Crystal record: RhCuIn2 (P4/mmm)

This crystal was derived from RhCuAl2 (P4/mmm; itself made from AlCu by substitution) by replacing Al by In.

How was it computed?
PBEsol: plane-wave DFT, gave the structure
PET-OMat-S: machine-learned potential, relaxed for itself

Computing times, on virtual CPUs of a shared Intel Xeon (Granite Rapids) server
Method | k-points | One run
PBEsol | 13×13×7 | 34 s on 1 CPU
r2SCAN | 13×13×7 | 55 s on 1 CPU
PET-OMat-S | n/a | under 1 s on 1 CPU
One run is the wall time to compute the 4-atom cell from scratch, at fixed geometry with those k-points, plus any analysis of its bands, orbitals and charges, which differs between methods.

The plasma energy is the unscreened one, from the bands' slopes on the Fermi surface, which was sampled on a fine grid of its own, and not on the k-mesh. It is not the plasmon's energy, which is shifted by transitions between bands. Among metals that have been measured, Drude fits to optical data mostly come within 10% of such values for simple and noble metals. They are up to about 40% lower for transition metals and their compounds, and lower still for strongly correlated ones. The mean over directions is a root mean square. The product ρλ of resistivity and mean free path follows from the Fermi surface alone, which was sampled on a fine grid of its own, and not on the k-mesh. It assumes one mean free path λ for all electrons, and gives neither ρ nor λ by itself. The smaller it is, the less resistivity a thin film's or wire's surfaces add. As a guide to real films it is rough: among metals that have been measured, fits to resistivity against thickness match it for some, and are larger for most, at times tenfold. The mean over directions is a harmonic one.

Where are the atoms?
The crystal is tetragonal (P4/mmm). Its primitive cell in POSCAR format:
RhCuIn2
1.0
3.2439 0 0
0 3.2439 0
0 0 6.197
In Cu Rh
2 1 1
Direct
0 0 0.7508
0 0 0.2492
0.5 0.5 0
0.5 0.5 0.5

What is known of its stability?
At 0 K, PBEsol finds an imaginary vibration in a supercell of 72 atoms, which may only come from too few k-points.

What does the calculation predict?
Formation energy (eV/atom): PBEsol gives −0.162, PET-OMat-S gives −0.136
Volume per atom (Å³): PBEsol gives 16.30, PET-OMat-S gives 17.10
Drude plasma energy (mean over directions), in eV: PBEsol gives 5.67
Resistivity times mean free path, ρλ (mean over directions), in 10⁻¹⁶ Ω m²: PBEsol gives 11.29

It has no band gap in PBEsol.